Relaxed structures: TiVSi4

Films of TiVSi4 were cut with (001) or (010) faces. Each has the bulk's composition, and bare surfaces. Indices refer to the conventional cell of the ordered crystal (P2/c). The in-plane lattice was held at the bulk's, and all atoms relaxed.

The (010) surface of TiVSi4 (P2/c), 16.9 Å film, relaxed in PBE (GPAW):
24
Lattice="4.7046 0.0003 0 -2.3488 4.0745 0 0 0 27.7684" pbc="T T F"
Ti 0.002 2.037 6.436
Si 2.314 0.646 6.454
Si 2.394 3.429 6.454
V 1.176 0 8.624
Si 3.5 1.36 8.58
Si 1.208 2.715 8.58
V 3.528 0 10.698
Si 1.146 1.374 10.684
Si -1.143 2.701 10.684
Si 0.036 0.652 12.8
Ti 2.354 2.037 12.819
Si -0.032 3.422 12.8
Ti 0.002 2.037 14.949
Si 2.388 0.652 14.968
Si 2.32 3.423 14.968
V 1.176 0 17.07
Si 3.498 1.374 17.085
Si 1.21 2.701 17.085
V 3.528 0 19.145
Si 1.148 1.359 19.189
Si -1.144 2.715 19.189
Si -0.039 0.646 21.315
Ti 2.354 2.037 21.333
Si 0.042 3.429 21.315
